Ni2Ge3Si (Aem2)

The starting structure is that of NiGe2 (Cmce), with 1/4 of the Ge replaced by Si in one ordered arrangement.

We optimised the atoms and lattice with plane-wave r2SCAN in VASP, keeping the symmetry. For comparison we relaxed it with PBEsol (VASP) and the machine-learned potential MACE-MPA-0.

Computing times, on virtual CPUs of a shared Intel Xeon server
Method | k-points | One run
r2SCAN (VASP) | 6×6×6 | not given
r2SCAN (GPAW) | 6×6×6 | 17 min on 8 CPUs
PBEsol (VASP) | 6×6×6 | not given
v2-sregTM (VASP) | 6×6×6 | not given
MACE-MPA-0 | n/a | under 1 s on 1 CPU
One run is the wall time to compute the 12-atom cell from scratch, at fixed geometry with those k-points, plus any analysis of its bands, orbitals and charges, which differs between methods.

The properties listed below are for a state with no moment on Ni. The density of states is a broadened average over interpolated bands, and can be 20% or more from the value at the Fermi level itself. The k-mesh alone can make changes of about 3% in the density of states, so its trend here is hardly resolved.

Formation energy (eV/atom): r2SCAN gives −0.124, PBEsol gives −0.267, MACE-MPA-0 gives −0.186
Volume per atom (Å³): r2SCAN gives 14.33, PBEsol gives 14.23, MACE-MPA-0 gives 14.76
Bulk modulus (GPa): MACE-MPA-0 gives 117
Density of states within 0.4 eV of E_F (states/eV per atom): r2SCAN gives 0.34, PBEsol gives 0.35

It has no band gap in r2SCAN.

At 0 K, MACE-MPA-0 finds no imaginary vibration at the zone centre.

The crystal is orthorhombic (Aem2). Its primitive cell in fractional coordinates:
a, b, c = 5.655, 6.077, 6.077 Å; α, β, γ = 124.55°, 90°, 90°
Si 0.0849 0.662 0.162
Si 0.9151 0.162 0.662
Ni 0.7576 0.608 0.8826
Ni 0.2424 0.8826 0.608
Ni 0.7576 0.3826 0.108
Ni 0.2424 0.108 0.3826
Ge 0.6023 0.8556 0.3556
Ge 0.3977 0.3556 0.8556
Ge 0 0.9887 0.9887
Ge 0.5 0.5031 0.5031
Ge 0.5 0.0031 0.0031
Ge 0 0.4887 0.4887